Relaxed structures: Sc2Al3SiGe

The Si and Ge atoms of Sc2Al3SiGe were arranged in different patterns on the sites that they share. All patterns used one cell of 14 atoms with 4 of these sites, and the atoms and the lattice relaxed.

Sc2Al3SiGe (P1), relaxed in r2SCAN:
14
Lattice="-4.8398 1.9583 0.0342 0.93 3.9253 -6.3592 0.9225 -3.9262 -6.3609" pbc="T T T"
Ge 0.537 -0.004 -10.371
Si -2.606 1.961 -8.641
Sc 0.108 -1.964 -8.351
Sc 0.112 1.962 -8.35
Al -1.898 -0.003 -7.206
Al -1.895 3.922 -7.205
Al -3.895 -1.968 -6.332
Al -3.891 1.958 -6.331
Al -1.103 -1.965 -5.544
Al -1.099 1.96 -5.543
Sc -3.102 -0.004 -4.302
Sc -3.098 3.922 -4.301
Ge -0.39 -0.004 -4.011
Si -3.533 1.961 -2.281

Sc2Al3SiGe (P1), relaxed in PBEsol:
14
Lattice="-4.8165 1.9511 0.0187 0.9052 3.9104 -6.3203 0.8983 -3.9111 -6.3218" pbc="T T T"
Ge 0.484 -0.003 -10.296
Si -2.605 1.953 -8.616
Sc 0.094 -1.957 -8.303
Sc 0.097 1.954 -8.302
Al -1.897 -0.003 -7.184
Al -1.894 3.908 -7.183
Al -3.898 -1.96 -6.307
Al -3.895 1.951 -6.306
Al -1.127 -1.957 -5.503
Al -1.124 1.953 -5.502
Sc -3.112 -0.004 -4.287
Sc -3.109 3.907 -4.286
Ge -0.418 -0.003 -3.975
Si -3.507 1.954 -2.295

Sc2Al3SiGe (P1), relaxed in r2SCAN+D3(BJ):
14
Lattice="-4.811 1.9488 0.0291 0.9175 3.9046 -6.3145 0.9118 -3.9047 -6.3154" pbc="T T T"
Ge 0.522 -0.002 -10.298
Si -2.597 1.951 -8.585
Sc 0.102 -1.953 -8.295
Sc 0.105 1.951 -8.294
Al -1.892 -0.002 -7.157
Al -1.889 3.902 -7.156
Al -3.878 -1.956 -6.291
Al -3.875 1.949 -6.291
Al -1.104 -1.954 -5.505
Al -1.101 1.951 -5.505
Sc -3.089 -0.003 -4.274
Sc -3.086 3.902 -4.274
Ge -0.393 -0.002 -3.983
Si -3.512 1.951 -2.27

Sc2Al3SiGe (P-1), P-1 order with 100% unlike pairs, relaxed in PBEsol:
{"group": "P-1", "cell": {"a": 5.198, "b": 7.486, "c": 7.487, "alpha": 117.0, "beta": 108.11, "gamma": 94.65}, "sites": [["Al", "1a", 0, 0, 0], ["Al", "1g", 0, 0.5, 0.5], ["Al", "2i", 0.395, 0.9134, 0.7806], ["Al", "2i", 0.3951, 0.4174, 0.2836], ["Ge", "2i", 0.2047, 0.237, 0.8656], ["Sc", "2i", 0.2244, 0.6494, 0.9655], ["Sc", "2i", 0.2285, 0.1471, 0.4643], ["Si", "2i", 0.2035, 0.7335, 0.3687]]}

Sc2Al3SiGe (P-1), P-1 order with 100% unlike pairs, relaxed in r2SCAN+D3(BJ):
{"group": "P-1", "cell": {"a": 5.191, "b": 7.481, "c": 7.481, "alpha": 117.08, "beta": 108.26, "gamma": 94.47}, "sites": [["Al", "1a", 0, 0, 0], ["Al", "1g", 0, 0.5, 0.5], ["Al", "2i", 0.3929, 0.9121, 0.7811], ["Al", "2i", 0.3931, 0.4156, 0.2841], ["Ge", "2i", 0.2017, 0.2353, 0.866], ["Sc", "2i", 0.2265, 0.6496, 0.966], ["Sc", "2i", 0.2304, 0.1477, 0.4652], ["Si", "2i", 0.2012, 0.7315, 0.3693]]}

Sc2Al3SiGe (P-1), P-1 order with 0% unlike pairs, relaxed in r2SCAN:
{"group": "P-1", "cell": {"a": 5.221, "b": 7.53, "c": 7.531, "alpha": 117.16, "beta": 108.29, "gamma": 94.34}, "sites": [["Al", "2i", 0.0026, 0.2521, 0.2507], ["Al", "2i", 0.3908, 0.661, 0.5272], ["Al", "2i", 0.3947, 0.1667, 0.0379], ["Ge", "2i", 0.2066, 0.9843, 0.6208], ["Sc", "2i", 0.225, 0.896, 0.2121], ["Sc", "2i", 0.2323, 0.4012, 0.7191], ["Si", "2i", 0.1955, 0.4825, 0.1149]]}

Sc2Al3SiGe (P-1), P-1 order with 0% unlike pairs, relaxed in PBEsol:
{"group": "P-1", "cell": {"a": 5.197, "b": 7.486, "c": 7.487, "alpha": 117.0, "beta": 108.05, "gamma": 94.65}, "sites": [["Al", "2i", 0.0024, 0.2521, 0.2509], ["Al", "2i", 0.3933, 0.6627, 0.5267], ["Al", "2i", 0.3971, 0.1682, 0.0376], ["Ge", "2i", 0.2096, 0.9865, 0.6202], ["Sc", "2i", 0.2224, 0.8954, 0.2112], ["Sc", "2i", 0.2298, 0.4007, 0.7186], ["Si", "2i", 0.1985, 0.4842, 0.1144]]}
